ZrVSiGe (Pm)

This crystal was modelled from ZrTiSiGe (Pm; itself made from TiSi by substitution) by replacing Ti by V.

How was it computed?
PBEsol: plane-wave DFT (VASP), gave the structure
PET-MAD-S 1.6: machine-learned potential, relaxed for itself

Computing times, on virtual CPUs of a shared server
Method | k-points | One run
PBEsol (VASP) | 7×10×6 | 2.7 min on 4 CPUs
PET-MAD-S 1.6 | n/a | under 1 s on 1 CPU
One run is the wall time to compute the 8-atom cell from scratch, at fixed geometry with those k-points, plus any analysis of its bands, orbitals and charges, which differs between methods.

The density of states is a broadened average over interpolated bands, and can be 20% or more from the value at the Fermi level itself.

Where are the atoms?
data_ZrVSiGe
_symmetry_space_group_name_H-M 'Pm'
_symmetry_Int_Tables_number 6
_cell_length_a 5.121
_cell_length_b 3.73
_cell_length_c 6.617
_cell_angle_alpha 90
_cell_angle_beta 92.49
_cell_angle_gamma 90
loop_
_atom_site_label
_atom_site_fract_x
_atom_site_fract_y
_atom_site_fract_z
Si1 0.3424 0 0.8085
Si2 0.8739 0.5 0.2182
V1 0.0607 0 0.4277
V2 0.3349 0.5 0.0641
Ge1 0.5287 0 0.2818
Ge2 0.057 0.5 0.694
Zr1 0.5618 0.5 0.5728
Zr2 0.8347 0 0.933

What is known of its stability?
At 0 K, PET-MAD-S 1.6 finds no imaginary vibration in a supercell of 64 atoms.

What does the calculation predict?
Property | Method and value
Formation energy (eV/atom) | PBEsol gives −0.544, PET-MAD-S 1.6 gives −0.510
Volume per atom (Å³) | PBEsol gives 15.78, PET-MAD-S 1.6 gives 15.98
Bulk modulus (GPa) | PET-MAD-S 1.6 gives 139
Density of states at E_F (states/eV per atom) | PBEsol gives 0.70

It has no band gap in PBEsol, and the states at the Fermi level are mainly V d.